Crystal record: IrRh2Zn (I4/mmm)

The starting structure is a calculated one from the Alexandria database (agm003181353).

Method
r2SCAN: meta-GGA DFT (our DFT code), gave the structure
PBEsol: plane-wave DFT (our DFT code), relaxed for itself

Computing times, on virtual CPUs of a shared AMD EPYC server
Method | k-points | One run
r2SCAN (our DFT code) | 14×14×14 | 61 s on 1 CPU
PBEsol (our DFT code) | 14×14×14 | 41 s on 1 CPU
TM (VASP) | 14×14×14 | not given
LAK (VASP) | 14×14×14 | not given
HSE06 (our DFT code) | 11×11×11 | 31 s on 8 CPUs
PBEsol+DMFT (w2dynamics) | 16×16×16 | not given
One run is the wall time to compute the 4-atom cell from scratch, at fixed geometry with those k-points, plus any analysis of its bands, orbitals and charges, which differs between methods. DMFT's k-points and times are for primitive cells, which can have fewer atoms, and one run covers its bands and all the iterations of its loop.

The plasma energy is the unscreened one, from the bands' slopes on the Fermi surface, which was sampled on a fine grid of its own, and not on the k-mesh. It is not the plasmon's energy, which is shifted by transitions between bands. Among metals that have been measured, Drude fits to optical data mostly come within 10% of such values for simple and noble metals. They are up to about 40% lower for transition metals and their compounds, and lower still for strongly correlated ones. The mean over directions is a root mean square. Spin-orbit coupling can matter with Ir: in tests on metals with 5d elements, it lowered the plasma energy by 5% typically and 17% at most. The product ρλ of resistivity and mean free path follows from the Fermi surface alone, which was sampled on a fine grid of its own, and not on the k-mesh. It assumes one mean free path λ for all electrons, and gives neither ρ nor λ by itself. The smaller it is, the less resistivity a thin film's or wire's surfaces add. As a guide to real films it is rough: among metals that have been measured, fits to resistivity against thickness match it for some, and are larger for most, at times tenfold. The mean over directions is a harmonic one. Spin-orbit coupling can matter with Ir: in tests on W and Pt, it raised ρλ by 10 to 25%. The resistivity is only the part that phonons cause in a perfect, ordered crystal, by the Boltzmann equation with harmonic phonons and no thermal expansion. In tests, half of 74 compounds measured 1.1 to 2 times r2SCAN's value, or 1.2 to 2.1 times PBEsol's, in part from their defects. A quarter measured more, carbides often several times as much, and a few about a third less than was computed. Spin-orbit coupling is left out, and can matter with Ir: in tests with Ta, W, Re, Ir and Pt, leaving it out put the resistivity 4 to 36% low. The mean over directions is the inverse of the mean conductivity, and is near a polycrystal's value.

Structure
The crystal is tetragonal (I4/mmm). Its primitive cell in JSON:
{"lattice_angstrom": [[-1.9052, 1.9052, 3.7731], [1.9052, -1.9052, 3.7731], [1.9052, 1.9052, -3.7731]], "species": ["Zn", "Rh", "Rh", "Ir"], "fractional": [[0.5, 0.5, 0.0], [0.75, 0.25, 0.5], [0.25, 0.75, 0.5], [0.0, 0.0, 0.0]]}

Stability
At 0 K, r2SCAN finds no imaginary vibration in a supercell of 500 atoms.

Properties
Property | Method and value
Volume per atom (Å³) | r2SCAN gives 13.70, PBEsol gives 13.51
Resistivity from phonons at 300 K (mean over directions), in μΩ cm | r2SCAN gives 10.2, PBEsol gives 11.0
Drude plasma energy (mean over directions), in eV | r2SCAN gives 4.83, PBEsol gives 4.78
Resistivity times mean free path, ρλ (mean over directions), in 10⁻¹⁶ Ω m² | r2SCAN gives 10.4, PBEsol gives 9.9

It has no band gap in r2SCAN, and the states at the Fermi level are mainly Rh d and Ir d. It has none in HSE06 either. Dynamical mean-field theory (PBEsol+DMFT in w2dynamics; U = 4.5 eV and J = 0.67 eV on Rh d) describes the paramagnet at 600 K. Such results depend on U and J. The paramagnet is a Fermi liquid. It has a mass enhancement of 1.1 and no large unscreened d moment.